Crystal record: Li7Pb2 (Cmmm)

This crystal was modelled from Li7Sn2 (Cmmm) by replacing Sn by Pb.

How was it computed?
Structure relaxed by PBE in a DFT program. Relaxed separately: the machine-learned potential PET-OMAD-S.

Computing times, on virtual CPUs of a shared Intel Xeon (Granite Rapids) server
Method | k-points | One run
PBE | 4×4×6 | 1.7 min on 1 CPU
r2SCAN+SOC | 4×4×6 | 1.7 min on 16 CPUs
PET-OMAD-S | n/a | under 1 s on 1 CPU
One run is the wall time to compute the 18-atom cell from scratch, at fixed geometry with those k-points, plus any analysis of its bands, orbitals and charges, which differs between methods.

The density of states is a broadened average over interpolated bands, and can be 20% or more from the value at the Fermi level itself.

What does the calculation predict?
Property | PBE | PET-OMAD-S
Formation energy (eV/atom) | −0.316 | −0.348
Volume per atom (Å³) | 18.72 | 18.08
Bulk modulus (GPa) | 24 | 24
Density of states within 0.4 eV of E_F (states/eV per atom) | 0.20 | n/a
Shear modulus (GPa) | 20 | 18
Debye temperature from elasticity (K) | 259 | 246
Highest phonon at Γ (cm⁻¹) | 356 | 360

It has no band gap in PBE, and the states at the Fermi level are mainly Pb p.

What is known of its stability?
At 0 K, PBE finds no imaginary vibration at the zone centre.

Where are the atoms?
Orthorhombic, Cmmm (No. 65), with a = 10.123 Å, b = 13.974 Å, c = 4.763 Å
Li 2a (0, 0, 0), 2c (0, 1/2, 1/2), 4g (0.3478, 0, 0), 4j (0, 0.1689, 1/2), 8p (0.1845, 0.1566, 0), 8q (0.1577, 0.3366, 1/2)
Pb 4h (0.1722, 0, 1/2), 4i (0, 0.3169, 0)